Relaxed structures: RuS2

Films of RuS2 with (100) faces were cut to different thicknesses. Each has the bulk's composition, and bare surfaces. The in-plane lattice was held at the bulk's, and all atoms relaxed.

The (100) surface of RuS2 (Pnnm), 4.5 Å film, relaxed in PBEsol (VASP):
6
Lattice="5.6003 0 0 0 3.5608 0 0 0 17.0554" pbc="T T F"
S 0.674 1.78 6.604
Ru 2.744 1.78 7.508
S 4.982 1.78 8.274
S 2.182 0 8.781
Ru 5.544 0 9.547
S 3.475 0 10.452

The (100) surface of RuS2 (Pnnm), 6.8 Å film, relaxed in PBEsol (VASP):
9
Lattice="5.6003 0 0 0 3.5608 0 0 0 19.3092" pbc="T T F"
S 0.598 1.78 6.568
Ru 2.68 1.78 7.521
S 4.917 1.78 8.242
S 2.101 0 8.694
Ru 0 0 9.655
S 3.499 0 10.615
S 0.684 1.78 11.068
Ru 2.92 1.78 11.788
S 5.002 1.78 12.741

The (100) surface of RuS2 (Pnnm), 9.0 Å film, relaxed in PBEsol (VASP):
12
Lattice="5.6003 0 0 0 3.5608 0 0 0 21.563" pbc="T T F"
S 0.638 1.78 6.576
Ru 2.71 1.78 7.518
S 4.935 1.78 8.227
S 2.158 0 8.682
Ru 0.032 0 9.7
S 3.529 0 10.583
S 0.729 1.78 10.98
Ru 2.832 1.78 11.863
S 4.958 1.78 12.881
S 2.135 0 13.336
Ru 5.51 0 14.045
S 3.438 0 14.987

The (100) surface of RuS2 (Pnnm), 11.3 Å film, relaxed in PBEsol (VASP):
15
Lattice="5.6003 0 0 0 3.5608 0 0 0 23.8168" pbc="T T F"
S 0.623 1.78 6.574
Ru 2.69 1.78 7.526
S 4.917 1.78 8.225
S 2.135 0 8.692
Ru 0.014 0 9.688
S 3.499 0 10.567
S 0.679 1.78 10.982
Ru 2.8 1.78 11.908
S 4.921 1.78 12.834
S 2.101 0 13.25
Ru 5.587 0 14.129
S 3.465 0 15.125
S 0.684 1.78 15.592
Ru 2.91 1.78 16.291
S 4.978 1.78 17.243
